Relaxed structures: GaAl2SbAs2

Hydrostatic pressure was applied to GaAl2SbAs2. The atoms and the lattice relaxed at each pressure.

GaAl2SbAs2 (I-4m2), relaxed in PBE (VASP):
{"group": "I-4m2", "cell": {"a": 4.179, "c": 17.708}, "sites": [["Al", "4e", 0, 0, 0.3419], ["As", "4f", 0, 0.5, 0.0797], ["Ga", "2a", 0, 0, 0], ["Sb", "2d", 0, 0.5, 0.75]]}

GaAl2SbAs2 (I-4m2), relaxed in r2SCAN+D3(BJ) (GPAW):
{"group": "I-4m2", "cell": {"a": 4.115, "c": 17.452}, "sites": [["Al", "4e", 0, 0, 0.3421], ["As", "4f", 0, 0.5, 0.0794], ["Ga", "2a", 0, 0, 0], ["Sb", "2d", 0, 0.5, 0.75]]}

GaAl2SbAs2 (I-4m2), at 2 GPa, relaxed in PBE (VASP):
{"group": "I-4m2", "cell": {"a": 4.135, "c": 17.522}, "sites": [["Al", "4e", 0, 0, 0.3421], ["As", "4f", 0, 0.5, 0.0796], ["Ga", "2a", 0, 0, 0], ["Sb", "2d", 0, 0.5, 0.75]]}

GaAl2SbAs2 (I-4m2), at 2 GPa, relaxed in r2SCAN+D3(BJ) (GPAW):
{"group": "I-4m2", "cell": {"a": 4.078, "c": 17.297}, "sites": [["Al", "4e", 0, 0, 0.3422], ["As", "4f", 0, 0.5, 0.0793], ["Ga", "2a", 0, 0, 0], ["Sb", "2d", 0, 0.5, 0.75]]}

GaAl2SbAs2 (I-4m2), at 4 GPa, relaxed in PBE (VASP):
{"group": "I-4m2", "cell": {"a": 4.096, "c": 17.361}, "sites": [["Al", "4e", 0, 0, 0.3422], ["As", "4f", 0, 0.5, 0.0795], ["Ga", "2a", 0, 0, 0], ["Sb", "2d", 0, 0.5, 0.75]]}

GaAl2SbAs2 (I-4m2), at 4 GPa, relaxed in r2SCAN+D3(BJ) (GPAW):
{"group": "I-4m2", "cell": {"a": 4.045, "c": 17.159}, "sites": [["Al", "4e", 0, 0, 0.3423], ["As", "4f", 0, 0.5, 0.0793], ["Ga", "2a", 0, 0, 0], ["Sb", "2d", 0, 0.5, 0.75]]}

GaAl2SbAs2 (I-4m2), at 6 GPa, relaxed in PBE (VASP):
{"group": "I-4m2", "cell": {"a": 4.061, "c": 17.218}, "sites": [["Al", "4e", 0, 0, 0.3424], ["As", "4f", 0, 0.5, 0.0794], ["Ga", "2a", 0, 0, 0], ["Sb", "2d", 0, 0.5, 0.75]]}

GaAl2SbAs2 (I-4m2), at 6 GPa, relaxed in LDA (GPAW):
{"group": "I-4m2", "cell": {"a": 3.995, "c": 16.932}, "sites": [["Al", "4e", 0, 0, 0.3422], ["As", "4f", 0, 0.5, 0.0794], ["Ga", "2a", 0, 0, 0], ["Sb", "2d", 0, 0.5, 0.75]]}

GaAl2SbAs2 (I-4m2), at 6 GPa, relaxed in r2SCAN+D3(BJ) (GPAW):
{"group": "I-4m2", "cell": {"a": 4.015, "c": 17.035}, "sites": [["Al", "4e", 0, 0, 0.3424], ["As", "4f", 0, 0.5, 0.0793], ["Ga", "2a", 0, 0, 0], ["Sb", "2d", 0, 0.5, 0.75]]}
